Relaxed structures: MgAgCu2

In MgAgCu2, every Ag atom was replaced by Rh or Au. Each began in the structure of MgAgCu2, and the atoms and the lattice relaxed within its symmetry.

MgAgCu2 (I-4m2), relaxed in rSCAN (VASP):
{"group": "I-4m2", "cell": {"a": 3.856, "c": 7.773}, "sites": [["Ag", "2c", 0, 0.5, 0.25], ["Cu", "2b", 0, 0, 0.5], ["Cu", "2d", 0, 0.5, 0.75], ["Mg", "2a", 0, 0, 0]]}

MgRhCu2 (I-4m2), relaxed in PBEsol (our DFT code):
{"group": "I-4m2", "cell": {"a": 3.809, "c": 7.252}, "sites": [["Cu", "2b", 0, 0, 0.5], ["Cu", "2d", 0, 0.5, 0.75], ["Mg", "2a", 0, 0, 0], ["Rh", "2c", 0, 0.5, 0.25]]}

MgRhCu2 (I-4m2), relaxed in rSCAN (VASP):
{"group": "I-4m2", "cell": {"a": 3.844, "c": 7.191}, "sites": [["Cu", "2b", 0, 0, 0.5], ["Cu", "2d", 0, 0.5, 0.75], ["Mg", "2a", 0, 0, 0], ["Rh", "2c", 0, 0.5, 0.25]]}

MgAuCu2 (I-4m2), relaxed in rSCAN (VASP):
{"group": "I-4m2", "cell": {"a": 3.862, "c": 7.708}, "sites": [["Au", "2c", 0, 0.5, 0.25], ["Cu", "2b", 0, 0, 0.5], ["Cu", "2d", 0, 0.5, 0.75], ["Mg", "2a", 0, 0, 0]]}

MgRhCu2 (I-4m2), held on the lattice of MgAgCu2, relaxed in r2SCAN (our DFT code):
{"group": "I-4m2", "cell": {"a": 3.861, "c": 7.763}, "sites": [["Cu", "2b", 0, 0, 0.5], ["Cu", "2d", 0, 0.5, 0.75], ["Mg", "2a", 0, 0, 0], ["Rh", "2c", 0, 0.5, 0.25]]}

MgRhCu2 (I-4m2), held on the lattice of MgAgCu2, relaxed in PBEsol (our DFT code):
{"group": "I-4m2", "cell": {"a": 3.837, "c": 7.729}, "sites": [["Cu", "2b", 0, 0, 0.5], ["Cu", "2d", 0, 0.5, 0.75], ["Mg", "2a", 0, 0, 0], ["Rh", "2c", 0, 0.5, 0.25]]}

MgRhCu2 (I-4m2), held on the lattice of MgAgCu2, relaxed in rSCAN (VASP):
{"group": "I-4m2", "cell": {"a": 3.857, "c": 7.767}, "sites": [["Cu", "2b", 0, 0, 0.5], ["Cu", "2d", 0, 0.5, 0.75], ["Mg", "2a", 0, 0, 0], ["Rh", "2c", 0, 0.5, 0.25]]}
